Crystal record: CoPdNi3 (Imm2)

The starting structure is that of Ni (Fm-3m), with 1/5 of the Ni replaced by Co and 1/5 of the Ni replaced by Pd in one ordered arrangement.

How was it computed?
VASP relaxed the cell in PBEsol, with PBE PAW potentials (Co, Ni, Pd), a 450 eV cutoff, Gaussian smearing of 0.1 eV. That geometry also served for r2SCAN (VASP). A copy was also relaxed with the machine-learned potential MACE-MPA-0.

Computing times, on virtual CPUs of a shared Intel Xeon server
Method | k-points | One run
PBEsol (VASP) | 13×13×13 | not given
r2SCAN (VASP) | 13×13×13 | not given
r2SCAN-L (VASP) | 13×13×13 | not given
MACE-MPA-0 | n/a | 1.3 s on 1 CPU
PBEsol+DMFT (w2dynamics) | 14×14×14 | 26 min on 16 CPUs
One run is the wall time to compute the 5-atom cell from scratch, at fixed geometry with those k-points, plus any analysis of its bands, orbitals and charges, which differs between methods. DMFT's k-points and times are for primitive cells, which can have fewer atoms, and one run covers its bands and all the iterations of its loop.

Bulk CoPdNi3 was computed with parallel spins. At its relaxed geometry under PBEsol, one antiparallel start ends about 30 meV per magnetic atom higher, and no other order was tried.

Where are the atoms?
{"space_group": "Imm2 (No. 44)", "abc_angstrom": [2.541, 3.509, 12.691], "angles": [90, 90, 90], "sites": [["Co", "2a", 0, 0, 0.3909], ["Ni", "2a", 0, 0, 0.7982], ["Ni", "2a", 0, 0, 0.2029], ["Ni", "2a", 0, 0, 0.6085], ["Pd", "2a", 0, 0, 0.9995]]}

What does the calculation predict?
Property | Method and value
Formation energy (eV/atom) | PBEsol gives 0.041, MACE-MPA-0 gives 0.038
Spin moment per atom (μB) | PBEsol gives 0.80, r2SCAN gives 0.88
Volume per atom (Å³) | PBEsol gives 11.32, MACE-MPA-0 gives 11.95
Bulk modulus (GPa) | MACE-MPA-0 gives 197

It has no band gap in PBEsol, and the states at the Fermi level are mainly Ni d and Co d. Dynamical mean-field theory (PBEsol+DMFT in w2dynamics; U = 7.3 eV and J = 0.88 eV on Co d; U = 8.5 eV and J = 0.93 eV on Ni d; U = 5.1 eV and J = 0.7 eV on Pd d) describes the paramagnet at 600 K. Such results depend on U and J. The paramagnet is a metal whose quasiparticles are damped, so its mass enhancement is rough. It has a mass enhancement of 3.2 and unscreened d moments of up to 1.5 μB.

What is known of its stability?
At 0 K, MACE-MPA-0 finds no imaginary vibration in a supercell of 80 atoms. In PBEsol it is unstable against its elements.